Relaxed structures: Ir2TlPb2

A uniaxial stress strained Ir2TlPb2 along [0001]. Positive strain is tensile. The atoms and the rest of the lattice relaxed, so that the only stress is the imposed one.

Ir2TlPb2 (P-3m1), -1.2% uniaxial strain along [0001], relaxed in PBEsol:
{"group": "P-3m1", "cell": {"a": 4.726, "c": 5.518}, "sites": [["Ir", "2d", "1/3", "2/3", 0.8438], ["Pb", "2d", "1/3", "2/3", 0.3435], ["Tl", "1a", 0, 0, 0]]}

Ir2TlPb2 (P-3m1), +1.2% uniaxial strain along [0001], relaxed in PBEsol:
{"group": "P-3m1", "cell": {"a": 4.676, "c": 5.652}, "sites": [["Ir", "2d", "1/3", "2/3", 0.8408], ["Pb", "2d", "1/3", "2/3", 0.342], ["Tl", "1a", 0, 0, 0]]}

Ir2TlPb2 (P-3m1), +2.4% uniaxial strain along [0001], relaxed in PBEsol:
{"group": "P-3m1", "cell": {"a": 4.651, "c": 5.719}, "sites": [["Ir", "2d", "1/3", "2/3", 0.8391], ["Pb", "2d", "1/3", "2/3", 0.3415], ["Tl", "1a", 0, 0, 0]]}

Ir2TlPb2 (P-3m1), +2.4% uniaxial strain along [0001], other dimensions held, relaxed in PBEsol:
{"group": "P-3m1", "cell": {"a": 4.701, "c": 5.719}, "sites": [["Ir", "2d", "1/3", "2/3", 0.8404], ["Pb", "2d", "1/3", "2/3", 0.3409], ["Tl", "1a", 0, 0, 0]]}
